Relaxed structures from a DFT study of interstitial Mn in ZrO2 (P21/c)

They can include metastable forms and reference structures, such as a clean host or a free molecule. Learned potentials proposed many of the starting structures, and made any amorphous part.

A periodic cell (MnO48Zr24, atomic moments summing to 3 μB), relaxed in r2SCAN:
73
Lattice="6.0144 -5.2253 -5.2696 6.0144 5.2253 -5.2696 3.4302 0 10.5104" pbc="T T T"
O 8.484 0.813 -7.039
Zr 10.239 -0.251 -6.774
Zr 7.351 -2.867 -6.391
Zr 7.343 2.383 -6.37
O 9.102 -1.819 -6.1
O 10.816 1.195 -5.291
O 11.479 -1.27 -5.185
O 6.223 3.932 -5.16
O 6.29 -1.301 -5.133
O 8.137 -3.595 -4.481
O 8.028 1.827 -4.418
Zr 9.93 -2.441 -4.19
Zr 9.792 2.816 -4.117
Zr 12.032 0.172 -3.7
Zr 6.894 0.275 -3.747
O 8.729 -0.726 -3.574
Mn 7.647 -2.377 -3.003
O 5.274 -3.92 -2.697
O 5.313 1.348 -2.733
O 10.481 1.34 -2.701
O 5.875 -1.362 -2.516
O 11.011 -1.359 -2.514
O 5.814 3.855 -2.526
O 7.665 -4.336 -1.831
O 2.51 0.824 -1.801
O 7.66 0.846 -1.817
O 12.813 0.846 -1.791
Zr 4.244 -0.239 -1.523
Zr 9.403 -0.235 -1.54
Zr 14.539 -0.245 -1.54
Zr 6.494 2.381 -1.105
Zr 6.359 -2.872 -0.924
O 8.154 -1.76 -0.854
O 3.079 -1.784 -0.824
O 8.236 3.457 -0.827
O 4.943 1.227 -0.124
O 10.056 1.235 -0.108
O 10.519 -1.301 0.097
O 5.346 -1.287 0.16
O 7.238 1.724 0.821
O 12.373 1.726 0.833
O 7.225 -3.531 0.873
Zr 8.972 -2.43 1.09
Zr 8.964 2.812 1.103
Zr 6.074 0.189 1.54
Zr 11.191 0.192 1.521
Zr 0.851 0.141 1.559
O 2.616 -0.879 1.831
O 7.794 -0.912 1.81
O 12.923 -0.894 1.8
O 7.784 4.327 1.823
O 9.632 -3.908 2.509
O 4.543 1.293 2.521
O 9.62 1.321 2.508
O 10.117 -1.384 2.729
O 10.117 3.861 2.739
O 4.952 -1.365 2.767
O 6.83 0.837 3.46
Zr 8.548 -0.252 3.732
Zr 3.375 -0.22 3.733
Zr 5.615 -2.848 4.176
Zr 5.618 2.359 4.151
O 7.37 -1.773 4.448
O 7.339 3.459 4.439
O 4.027 1.248 5.147
O 9.18 1.244 5.133
O 9.199 -3.975 5.157
O 4.535 -1.289 5.39
O 6.353 1.718 6.079
Zr 8.1 -2.429 6.363
Zr 8.082 2.812 6.355
Zr 5.192 0.184 6.786
O 6.948 -0.881 7.072

A periodic cell (MnO96Zr48, atomic moments summing to 3 μB), relaxed in r2SCAN:
145
Lattice="-4.2916 10.4506 -5.2504 -4.2916 -10.4506 -5.2504 -6.8758 0 10.5295" pbc="T T T"
Zr -7.698 0.222 -8.961
O -8.781 -1.348 -7.747
O -6.931 -4.367 -7.053
O -6.952 0.866 -7.023
Zr -10.353 -0.222 -6.756
Zr -8.108 -2.842 -6.363
Zr -8.118 2.417 -6.347
O -6.355 -1.778 -6.077
O -6.373 3.486 -6.07
O -4.541 -9.183 -5.353
O -4.502 -3.979 -5.359
O -9.703 1.279 -5.353
O -4.541 6.492 -5.354
O -4.561 1.278 -5.34
O -9.176 -1.273 -5.103
O -7.32 -3.577 -4.461
O -7.401 1.841 -4.408
O -7.373 6.977 -4.421
Zr -5.525 -2.416 -4.166
Zr -5.636 -7.623 -4.133
Zr -10.786 -2.408 -4.123
Zr -5.63 2.847 -4.135
Zr -5.633 8.056 -4.143
Zr -8.589 -5.068 -3.695
Zr -3.365 -5.02 -3.72
Zr -3.397 0.218 -3.714
Zr -8.562 0.309 -3.726
Zr -3.396 5.436 -3.716
Zr -8.55 5.453 -3.713
O -6.738 -0.701 -3.55
O -6.833 -6.115 -3.418
O -11.953 -0.874 -3.408
O -6.804 4.387 -3.434
Mn -7.795 -2.353 -2.957
O -4.979 -9.109 -2.726
O -10.16 -3.893 -2.68
O -4.897 -3.916 -2.727
O -10.147 1.377 -2.707
O -4.965 1.362 -2.719
O -4.969 6.572 -2.724
O -4.489 -6.573 -2.505
O -9.594 -1.333 -2.488
O -4.437 -1.33 -2.503
O -9.636 3.896 -2.492
O -4.487 3.889 -2.495
O -2.612 -4.357 -1.79
O -7.786 -4.321 -1.81
O -12.947 0.856 -1.766
O -7.803 0.879 -1.795
O -2.631 0.877 -1.793
O -7.797 6.102 -1.786
Zr -6.069 -5.423 -1.519
Zr -11.219 -0.22 -1.496
Zr -6.053 -0.213 -1.532
Zr -6.069 5.008 -1.507
Zr -3.821 -2.837 -1.102
Zr -8.988 2.4 -1.078
Zr -3.827 2.388 -1.09
Zr -8.979 7.62 -1.079
Zr -9.102 -2.843 -0.901
O -7.259 -6.953 -0.795
O -12.394 -1.759 -0.783
O -7.303 -1.734 -0.83
O -2.086 -1.744 -0.811
O -7.253 3.483 -0.803
O -2.098 3.482 -0.802
O -7.233 8.703 -0.791
O -5.414 -3.941 -0.103
O -10.556 1.262 -0.082
O -5.407 1.255 -0.103
O -10.545 6.49 -0.087
O -5.395 6.489 -0.087
O -10.647 -4.026 -0.008
O -4.93 -6.473 0.123
O -4.935 -1.275 0.114
O -4.935 3.935 0.126
O -10.07 3.954 0.141
O -10.068 -6.521 0.15
O -10.12 -1.261 0.18
O -8.221 -8.718 0.843
O -8.236 1.74 0.843
O -3.081 1.736 0.833
O -8.225 6.963 0.847
O -13.412 -3.465 0.876
O -8.239 -3.512 0.9
O -13.383 1.741 0.866
Zr -6.502 -7.596 1.12
Zr -6.494 -2.398 1.113
Zr -11.64 2.822 1.136
Zr -6.508 2.814 1.119
Zr -11.689 -2.397 1.177
Zr -4.259 0.208 1.534
Zr -9.44 -5.042 1.592
Zr -9.417 0.219 1.567
Zr -9.409 5.438 1.556
O -7.69 -6.107 1.849
O -7.681 -0.875 1.82
O -2.523 -0.873 1.823
O -12.807 4.349 1.84
O -7.679 4.345 1.832
O -12.844 -0.857 1.854
O -5.837 -3.875 2.531
O -5.831 1.334 2.528
O -10.978 6.571 2.54
O -10.992 -3.879 2.576
O -10.991 1.338 2.554
O -10.507 -6.58 2.783
O -5.349 -1.35 2.75
O -10.51 -1.347 2.773
O -10.49 3.87 2.772
O -5.356 3.865 2.765
O -10.491 9.104 2.773
O -8.668 -4.383 3.5
O -8.658 0.86 3.477
O -3.507 0.859 3.463
O -8.673 6.078 3.488
Zr -6.918 -0.223 3.749
Zr -12.077 -5.451 3.773
Zr -6.923 -5.447 3.76
Zr -12.083 -0.218 3.779
Zr -12.062 5.009 3.763
Zr -6.94 4.988 3.765
Zr -9.837 -8.064 4.194
Zr -9.826 -2.827 4.178
Zr -9.849 2.383 4.19
Zr -4.685 2.383 4.179
Zr -9.842 7.62 4.184
O -8.078 -1.762 4.447
O -8.102 -6.981 4.466
O -8.11 3.458 4.461
O -6.262 1.255 5.165
O -10.932 -6.507 5.405
O -5.763 -1.27 5.389
O -10.858 -1.229 5.368
O -10.926 3.957 5.403
O -10.932 9.184 5.404
O -9.082 -3.466 6.113
O -9.093 1.744 6.107
Zr -7.347 -2.391 6.385
Zr -7.359 2.817 6.385
Zr -5.113 0.213 6.804
O -8.516 -0.855 7.084
O -8.53 4.355 7.089
O -6.681 1.342 7.796
Zr -7.782 -0.22 9.012

A periodic cell (MnO48Zr24, charge +5, net moment 2 μB), relaxed in HSE06:
73
Lattice="6.0144 -5.2253 -5.2696 6.0144 5.2253 -5.2696 3.4302 0 10.5104" pbc="T T T"
O 8.517 0.922 -7.042
Zr 10.173 -0.239 -6.75
Zr 7.331 2.438 -6.373
O 9.062 -1.824 -6.065
O 10.973 1.228 -5.345
O 11.396 -1.353 -5.161
O 6.27 -1.228 -5.209
O 6.284 4.032 -5.146
O 8.191 1.84 -4.477
O 8.118 -3.596 -4.443
Zr 10.001 2.712 -4.201
Zr 9.905 -2.313 -4.086
Zr 7.058 0.277 -3.818
Zr 12.14 0.182 -3.722
Zr 6.599 -5.002 -3.602
O 8.725 -0.837 -3.506
O 5.242 -3.852 -2.673
O 6.021 -1.443 -2.669
O 5.392 1.33 -2.715
O 10.561 1.333 -2.744
O 11.012 -1.329 -2.505
O 5.787 3.89 -2.51
O 7.673 -4.434 -1.88
O 7.688 0.846 -1.871
O 12.877 0.887 -1.854
Zr 4.634 -0.358 -1.815
Zr 14.568 -0.209 -1.553
Zr 9.432 -0.21 -1.514
O 2.439 0.724 -1.527
Zr 6.65 2.475 -1.165
Zr 6.602 -2.881 -1.064
O 8.296 3.478 -0.948
O 8.307 -1.787 -0.842
O 3.138 -1.47 -0.744
O 10.058 1.274 -0.129
O 5.545 -1.339 0.032
O 4.459 0.946 0.027
O 10.579 -1.262 0.119
Mn 2.893 0.224 0.064
O 7.088 1.732 0.705
O 7.325 -3.545 0.786
O 12.379 1.748 0.761
Zr 9.012 -2.391 1.093
Zr 8.976 2.798 1.08
O 2.666 -0.711 1.507
Zr 11.219 0.236 1.509
Zr 6.127 0.148 1.595
O 7.807 -0.881 1.824
O 12.952 -0.841 1.829
O 7.821 4.298 1.813
O 9.743 -3.866 2.524
O 9.625 1.381 2.499
O 4.499 1.375 2.553
O 4.875 -1.329 2.69
O 10.107 -1.296 2.716
O 10.151 3.892 2.726
O 6.816 0.885 3.439
Zr 8.546 -0.163 3.723
Zr 3.458 -0.113 3.758
Zr 5.637 -2.843 4.142
Zr 10.678 -2.675 4.127
Zr 5.653 2.43 4.184
O 7.343 -1.706 4.424
O 7.39 3.48 4.475
O 9.274 1.327 5.139
O 9.19 -3.904 5.169
O 4.102 1.254 5.164
O 4.511 -1.261 5.374
Zr 8.08 -2.418 6.249
O 6.389 1.712 6.161
Zr 8.064 2.825 6.349
Zr 5.17 0.155 6.759
O 6.969 -0.886 7.098

A periodic cell (MnO48Zr24, charge +4, net moment 3 μB), relaxed in HSE06:
73
Lattice="6.0144 -5.2253 -5.2696 6.0144 5.2253 -5.2696 3.4302 0 10.5104" pbc="T T T"
O 8.525 0.932 -7.058
Zr 10.178 -0.232 -6.742
Zr 7.33 2.425 -6.38
O 9.043 -1.762 -6.033
O 10.957 1.234 -5.34
O 11.398 -1.353 -5.159
O 6.277 -1.237 -5.21
O 6.324 4.04 -5.14
O 8.102 -3.602 -4.457
O 8.185 1.818 -4.476
Zr 9.973 2.741 -4.171
Zr 9.896 -2.338 -4.103
Zr 7.052 0.253 -3.816
Zr 12.128 0.186 -3.726
Zr 6.638 -5.008 -3.568
O 8.717 -0.86 -3.481
O 5.258 -3.848 -2.676
O 5.991 -1.421 -2.654
O 5.415 1.34 -2.748
O 10.548 1.334 -2.739
O 11.011 -1.335 -2.511
O 5.785 3.889 -2.499
O 7.685 0.839 -1.857
O 7.657 -4.418 -1.833
Zr 4.589 -0.301 -1.822
O 12.866 0.876 -1.848
Zr 14.571 -0.202 -1.554
O 2.525 0.804 -1.635
Zr 9.433 -0.217 -1.514
Zr 6.639 2.459 -1.155
Zr 6.57 -2.86 -1.057
O 8.29 3.465 -0.936
O 8.293 -1.783 -0.838
O 3.113 -1.495 -0.742
O 10.063 1.273 -0.124
O 5.514 -1.336 0.041
Mn 2.83 0.164 0.049
O 4.467 0.961 -0.001
O 10.58 -1.262 0.11
O 7.097 1.74 0.716
O 7.299 -3.52 0.806
O 12.395 1.744 0.766
Zr 9.005 -2.391 1.084
Zr 8.979 2.809 1.081
Zr 11.222 0.234 1.504
O 2.698 -0.722 1.632
Zr 6.099 0.155 1.573
O 7.81 -0.868 1.805
O 12.953 -0.852 1.831
O 7.82 4.315 1.803
O 9.719 -3.87 2.518
O 9.632 1.371 2.49
O 4.504 1.371 2.553
O 4.928 -1.343 2.711
O 10.117 -1.313 2.712
O 10.14 3.888 2.728
O 6.824 0.883 3.428
Zr 8.548 -0.178 3.709
Zr 3.449 -0.136 3.733
Zr 10.713 -2.719 4.114
Zr 5.641 -2.842 4.153
Zr 5.656 2.414 4.175
O 7.356 -1.717 4.418
O 7.407 3.481 4.466
O 9.273 1.319 5.126
O 9.195 -3.914 5.167
O 4.1 1.259 5.159
O 4.513 -1.261 5.379
O 6.4 1.719 6.13
Zr 8.106 -2.414 6.257
Zr 8.073 2.83 6.338
Zr 5.18 0.177 6.779
O 6.965 -0.889 7.076

A periodic cell (MnO48Zr24, charge +3, net moment 4 μB), relaxed in HSE06:
73
Lattice="6.0144 -5.2253 -5.2696 6.0144 5.2253 -5.2696 3.4302 0 10.5104" pbc="T T T"
O 8.53 0.92 -7.07
Zr 10.188 -0.227 -6.739
Zr 7.294 -2.738 -6.386
Zr 7.332 2.405 -6.387
O 9.047 -1.75 -6.038
O 10.948 1.254 -5.345
O 6.277 -1.25 -5.201
O 11.407 -1.302 -5.139
O 6.274 4.002 -5.119
O 8.112 -3.587 -4.452
O 8.179 1.786 -4.485
Zr 9.95 2.745 -4.165
Zr 9.908 -2.361 -4.13
Zr 7.043 0.238 -3.815
Zr 12.125 0.193 -3.724
Zr 6.644 -5.022 -3.557
O 8.715 -0.87 -3.474
O 5.428 1.338 -2.803
O 5.26 -3.847 -2.676
O 10.541 1.327 -2.743
O 5.973 -1.405 -2.626
O 11.007 -1.352 -2.512
O 5.778 3.879 -2.475
O 7.644 -4.404 -1.821
Zr 4.588 -0.245 -1.766
O 7.671 0.834 -1.838
O 12.862 0.878 -1.837
O 2.571 0.829 -1.669
Zr 9.426 -0.223 -1.521
Zr 14.562 -0.212 -1.544
Zr 6.553 -2.85 -1.058
Zr 6.551 2.396 -1.097
O 8.251 3.471 -0.891
O 8.274 -1.776 -0.831
O 3.097 -1.554 -0.767
O 4.835 1.169 -0.125
O 10.08 1.271 -0.134
Mn 2.728 0.092 0.04
O 5.467 -1.309 0.05
O 10.569 -1.266 0.109
O 7.28 -3.502 0.814
O 12.401 1.75 0.774
O 7.217 1.754 0.779
Zr 9.001 -2.39 1.088
Zr 8.986 2.823 1.075
Zr 6.09 0.199 1.524
Zr 11.223 0.233 1.498
O 2.647 -0.777 1.676
O 7.804 -0.867 1.793
O 12.955 -0.855 1.825
O 7.83 4.342 1.814
O 9.718 -3.868 2.524
O 4.489 1.343 2.511
O 9.648 1.366 2.483
O 4.925 -1.35 2.709
O 10.118 -1.318 2.717
O 10.147 3.896 2.746
O 6.813 0.881 3.419
Zr 3.421 -0.18 3.733
Zr 8.539 -0.184 3.695
Zr 5.642 -2.836 4.15
Zr 5.642 2.395 4.165
O 7.363 -1.721 4.421
O 7.382 3.478 4.455
O 4.079 1.253 5.145
O 9.264 1.298 5.104
O 9.204 -3.932 5.174
O 4.535 -1.258 5.374
O 6.39 1.721 6.109
Zr 8.106 -2.397 6.278
Zr 8.08 2.83 6.332
Zr 5.197 0.184 6.787
O 6.981 -0.869 7.077

A periodic cell (MnO48Zr24, charge +2, net moment 3 μB), relaxed in HSE06:
73
Lattice="6.0144 -5.2253 -5.2696 6.0144 5.2253 -5.2696 3.4302 0 10.5104" pbc="T T T"
O 8.531 0.89 -7.073
Zr 10.219 -0.221 -6.759
Zr 7.305 -2.748 -6.379
Zr 7.327 2.373 -6.381
O 9.069 -1.754 -6.065
O 10.947 1.272 -5.361
O 6.28 -1.268 -5.179
O 11.418 -1.266 -5.148
O 6.255 3.961 -5.129
O 8.143 -3.566 -4.466
O 8.159 1.759 -4.474
Zr 9.902 -2.369 -4.159
Zr 9.924 2.753 -4.161
Zr 7.01 0.225 -3.781
Zr 12.121 0.204 -3.732
Zr 6.718 -5.017 -3.597
O 8.699 -0.883 -3.467
O 5.418 1.345 -2.785
O 10.541 1.327 -2.75
O 5.28 -3.841 -2.692
O 5.934 -1.38 -2.58
O 11.007 -1.353 -2.519
O 5.795 3.884 -2.486
O 7.661 -4.378 -1.823
O 7.694 0.855 -1.839
O 12.859 0.876 -1.83
Zr 4.496 -0.205 -1.674
O 2.56 0.827 -1.702
Zr 9.429 -0.225 -1.53
Zr 14.561 -0.218 -1.544
Zr 6.533 -2.835 -1.078
Zr 6.552 2.403 -1.102
O 8.264 3.491 -0.865
O 8.258 -1.757 -0.824
O 3.07 -1.652 -0.802
O 4.956 1.267 -0.14
O 10.092 1.272 -0.136
Mn 2.602 0.004 0
O 5.429 -1.277 0.074
O 10.566 -1.268 0.107
O 7.27 -3.489 0.812
O 7.267 1.755 0.792
O 12.402 1.758 0.792
Zr 8.996 -2.389 1.087
Zr 9 2.831 1.08
Zr 6.097 0.221 1.514
Zr 11.228 0.229 1.5
O 2.64 -0.822 1.702
O 7.8 -0.871 1.799
O 12.962 -0.854 1.811
O 7.83 4.353 1.814
O 9.707 -3.87 2.521
O 4.496 1.34 2.494
O 9.652 1.357 2.488
O 4.938 -1.351 2.719
O 10.117 -1.323 2.721
O 10.147 3.889 2.747
O 6.815 0.877 3.425
Zr 3.423 -0.188 3.728
Zr 8.537 -0.2 3.702
Zr 5.648 -2.832 4.152
Zr 5.643 2.398 4.16
O 7.373 -1.731 4.428
O 7.374 3.475 4.449
O 4.074 1.257 5.135
O 9.242 1.269 5.118
O 9.215 -3.945 5.165
O 4.555 -1.254 5.375
O 6.381 1.736 6.103
Zr 8.111 -2.387 6.318
Zr 8.091 2.827 6.343
Zr 5.206 0.191 6.782
O 6.981 -0.847 7.065

A periodic cell (MnO48Zr24, charge +1, net moment 2 μB), relaxed in HSE06:
73
Lattice="6.0144 -5.2253 -5.2696 6.0144 5.2253 -5.2696 3.4302 0 10.5104" pbc="T T T"
O 8.517 0.879 -7.084
Zr 10.222 -0.217 -6.768
Zr 7.32 -2.814 -6.355
Zr 7.316 2.364 -6.382
O 9.062 -1.741 -6.061
O 10.937 1.275 -5.37
O 6.263 -1.275 -5.181
O 11.413 -1.254 -5.15
O 6.212 3.931 -5.135
O 8.132 -3.535 -4.455
O 8.138 1.741 -4.488
Zr 9.885 -2.364 -4.168
Zr 9.881 2.813 -4.195
Zr 6.979 0.216 -3.784
Zr 12.097 0.223 -3.74
Zr 6.751 -5.028 -3.637
O 8.685 -0.876 -3.468
O 5.406 1.343 -2.792
O 10.524 1.349 -2.76
O 5.276 -3.849 -2.702
O 5.911 -1.379 -2.582
O 10.991 -1.348 -2.524
O 5.779 3.88 -2.49
O 7.654 -4.37 -1.824
O 2.603 0.877 -1.764
O 7.682 0.858 -1.841
O 12.841 0.878 -1.836
Zr 4.435 -0.2 -1.648
Zr 9.414 -0.222 -1.539
Zr 14.55 -0.223 -1.543
Zr 6.513 -2.831 -1.095
Zr 6.536 2.404 -1.113
O 8.253 -1.757 -0.829
O 3.053 -1.687 -0.821
O 8.249 3.493 -0.848
O 4.971 1.294 -0.146
O 10.075 1.269 -0.143
Mn 2.59 0.002 -0.003
O 5.456 -1.286 0.066
O 10.555 -1.269 0.102
O 7.266 -3.493 0.806
O 7.266 1.751 0.79
O 12.381 1.751 0.785
Zr 8.989 -2.397 1.084
Zr 8.985 2.834 1.083
Zr 6.082 0.221 1.503
Zr 11.217 0.22 1.498
O 2.571 -0.876 1.755
O 7.792 -0.878 1.793
O 12.945 -0.864 1.805
O 7.809 4.35 1.815
O 9.687 -3.896 2.523
O 4.484 1.341 2.486
O 9.641 1.345 2.482
O 10.107 -1.352 2.721
O 4.93 -1.331 2.704
O 10.133 3.881 2.743
O 6.809 0.875 3.413
Zr 3.395 -0.194 3.718
Zr 8.534 -0.224 3.699
Zr 5.628 -2.832 4.144
Zr 5.63 2.388 4.146
O 7.349 -1.731 4.424
O 7.348 3.475 4.44
O 4.06 1.255 5.131
O 9.219 1.253 5.108
O 9.162 -3.94 5.16
O 4.542 -1.257 5.367
O 6.369 1.726 6.075
Zr 8.105 -2.397 6.322
Zr 8.079 2.821 6.342
Zr 5.205 0.191 6.781
O 6.959 -0.863 7.056

A periodic cell (MnO48Zr24, net moment 3 μB), relaxed in HSE06:
73
Lattice="6.0144 -5.2253 -5.2696 6.0144 5.2253 -5.2696 3.4302 0 10.5104" pbc="T T T"
O 8.518 0.875 -7.093
Zr 10.239 -0.219 -6.792
Zr 7.364 2.409 -6.371
Zr 7.336 -2.825 -6.35
O 9.07 -1.726 -6.064
O 10.94 1.266 -5.376
O 6.257 -1.261 -5.197
O 11.415 -1.253 -5.148
O 6.155 3.907 -5.145
O 8.136 1.745 -4.476
O 8.051 -3.347 -4.36
Zr 9.893 2.773 -4.182
Zr 9.857 -2.33 -4.148
Zr 6.97 0.222 -3.797
Zr 12.106 0.215 -3.737
O 8.708 -0.801 -3.464
O 5.416 1.348 -2.817
O 10.533 1.336 -2.756
O 5.27 -3.871 -2.715
O 5.953 -1.413 -2.614
O 10.978 -1.35 -2.517
O 5.776 3.863 -2.495
O 7.659 -4.376 -1.814
Zr 4.405 -0.227 -1.765
O 2.602 0.906 -1.831
O 7.669 0.873 -1.83
O 12.845 0.874 -1.846
Zr 9.396 -0.213 -1.53
Zr 14.565 -0.232 -1.542
Zr 6.504 -2.849 -1.117
Zr 6.494 2.391 -1.104
O 3.062 -1.709 -0.81
O 8.232 -1.746 -0.829
O 8.207 3.486 -0.819
O 4.886 1.277 -0.125
O 10.069 1.269 -0.144
O 5.412 -1.278 0.094
O 10.537 -1.272 0.108
Mn 2.948 0.201 0.161
O 7.259 -3.499 0.801
O 7.237 1.728 0.787
O 12.39 1.726 0.774
Zr 8.979 -2.397 1.087
Zr 8.973 2.82 1.083
Zr 6.069 0.205 1.515
Zr 11.211 0.22 1.504
Zr 0.795 0.187 1.573
O 2.628 -0.92 1.836
O 7.791 -0.878 1.79
O 12.921 -0.888 1.808
O 7.8 4.329 1.82
O 9.664 -3.899 2.516
O 4.47 1.332 2.496
O 9.642 1.345 2.475
O 10.102 -1.36 2.722
O 4.956 -1.349 2.737
O 10.128 3.884 2.734
O 6.81 0.876 3.408
Zr 3.382 -0.229 3.736
Zr 8.544 -0.221 3.701
Zr 5.645 -2.838 4.148
Zr 5.623 2.378 4.146
O 7.358 -1.741 4.407
O 7.313 3.491 4.434
O 9.136 -3.936 5.135
O 4.052 1.256 5.143
O 9.232 1.256 5.095
O 4.517 -1.271 5.372
O 6.381 1.701 6.034
Zr 8.142 -2.435 6.305
Zr 8.077 2.826 6.333
Zr 5.194 0.207 6.78
O 6.936 -0.903 6.996

A periodic cell (MnO48Zr24, charge -1, net moment 2 μB), relaxed in HSE06:
73
Lattice="6.0144 -5.2253 -5.2696 6.0144 5.2253 -5.2696 3.4302 0 10.5104" pbc="T T T"
O 8.489 0.801 -7.091
Zr 10.255 -0.209 -6.804
Zr 7.336 -2.823 -6.385
Zr 7.365 2.379 -6.376
O 9.087 -1.757 -6.098
O 10.96 1.251 -5.41
O 6.249 -1.252 -5.204
O 11.429 -1.237 -5.177
O 6.218 3.953 -5.163
O 8.088 1.764 -4.491
O 7.994 -3.351 -4.351
Zr 9.836 -2.284 -4.175
Zr 12.083 0.247 -3.765
Zr 6.927 0.251 -3.775
Zr 6.818 -5.018 -3.709
O 8.68 -0.763 -3.483
O 5.363 1.352 -2.777
O 10.543 1.366 -2.773
O 5.284 -3.874 -2.747
O 5.88 -1.382 -2.616
O 10.984 -1.326 -2.532
O 5.779 3.87 -2.515
O 12.849 0.887 -1.852
O 7.651 -4.424 -1.829
O 2.511 0.854 -1.773
O 7.666 0.875 -1.835
Zr 4.307 -0.259 -1.588
Zr 9.403 -0.191 -1.561
Zr 14.552 -0.231 -1.561
Zr 6.514 -2.836 -1.156
Zr 6.473 2.376 -1.095
O 3.131 -1.89 -0.956
O 8.295 -1.788 -0.893
O 8.208 3.465 -0.821
O 4.883 1.286 -0.127
O 10.068 1.265 -0.144
O 5.614 -1.363 0.006
O 10.554 -1.271 0.094
O 7.29 -3.524 0.764
Mn 3.375 0.382 0.774
O 7.224 1.731 0.786
O 12.392 1.733 0.785
Zr 3.887 -2.333 0.99
Zr 8.976 -2.398 1.063
Zr 8.941 2.809 1.091
Zr 5.999 0.166 1.501
Zr 11.215 0.208 1.495
O 2.517 -0.975 1.818
O 7.788 -0.925 1.801
O 12.946 -0.868 1.772
O 7.785 4.338 1.809
O 9.647 -3.887 2.486
O 9.633 1.333 2.477
O 4.426 1.366 2.496
O 10.117 -1.362 2.713
O 10.106 3.873 2.735
O 4.951 -1.34 2.787
O 6.794 0.872 3.417
Zr 8.526 -0.222 3.682
Zr 3.372 -0.249 3.764
Zr 5.621 -2.84 4.142
Zr 5.619 2.384 4.134
O 7.348 -1.737 4.424
O 7.337 3.478 4.423
O 9.191 -3.956 5.103
O 4.068 1.234 5.128
O 9.182 1.266 5.106
O 4.503 -1.284 5.392
O 6.361 1.743 6.066
Zr 8.118 -2.381 6.317
Zr 8.098 2.818 6.333
Zr 5.194 0.202 6.793
O 6.918 -0.877 7.019

A periodic cell (MnO48Zr24, charge -2, net moment 1 μB), relaxed in HSE06:
73
Lattice="6.0144 -5.2253 -5.2696 6.0144 5.2253 -5.2696 3.4302 0 10.5104" pbc="T T T"
O 8.482 0.789 -7.097
Zr 10.258 -0.207 -6.816
Zr 7.343 -2.828 -6.382
Zr 7.35 2.362 -6.391
O 9.091 -1.742 -6.102
O 10.96 1.253 -5.416
O 6.254 -1.258 -5.191
O 11.43 -1.232 -5.176
O 6.219 3.933 -5.182
O 8.08 1.741 -4.512
O 8.035 -3.363 -4.385
Zr 9.849 -2.272 -4.171
Zr 6.914 0.248 -3.765
Zr 12.078 0.261 -3.76
O 8.661 -0.78 -3.473
O 5.356 1.348 -2.763
O 10.532 1.363 -2.776
O 5.268 -3.865 -2.749
O 5.854 -1.363 -2.603
O 10.986 -1.292 -2.525
O 5.766 3.86 -2.515
O 7.643 -4.39 -1.857
O 12.851 0.897 -1.857
O 2.497 0.866 -1.809
O 7.666 0.879 -1.84
Zr 9.403 -0.191 -1.564
Zr 14.549 -0.23 -1.566
Zr 4.251 -0.256 -1.539
Zr 6.503 -2.831 -1.167
Zr 6.487 2.383 -1.084
O 3.13 -1.931 -0.996
O 8.287 -1.778 -0.891
O 8.188 3.462 -0.802
O 4.86 1.284 -0.099
O 10.065 1.262 -0.147
O 5.603 -1.353 -0.002
O 10.555 -1.265 0.094
O 7.283 -3.518 0.758
O 7.231 1.721 0.785
O 12.396 1.722 0.789
Zr 3.869 -2.312 0.969
Mn 3.41 0.389 0.962
Zr 8.982 -2.411 1.056
Zr 8.938 2.837 1.061
Zr 0.811 0.19 1.544
Zr 6.012 0.161 1.52
Zr 11.213 0.211 1.494
O 7.805 -0.932 1.804
O 12.942 -0.877 1.767
O 7.771 4.336 1.817
O 2.474 -1.045 1.858
O 9.637 -3.89 2.485
O 9.634 1.334 2.473
O 4.489 1.438 2.515
O 10.127 -1.368 2.714
O 10.1 3.878 2.721
O 5.026 -1.371 2.772
O 6.817 0.874 3.431
Zr 3.384 -0.222 3.658
Zr 8.527 -0.236 3.682
Zr 5.616 -2.836 4.141
Zr 5.621 2.386 4.144
O 7.362 -1.744 4.43
O 7.334 3.489 4.43
O 9.198 -3.964 5.093
O 9.173 1.256 5.109
O 4.077 1.264 5.155
O 4.536 -1.297 5.374
O 6.375 1.734 6.061
Zr 8.11 -2.378 6.328
Zr 8.097 2.813 6.336
Zr 5.184 0.199 6.768
O 6.911 -0.878 7.022
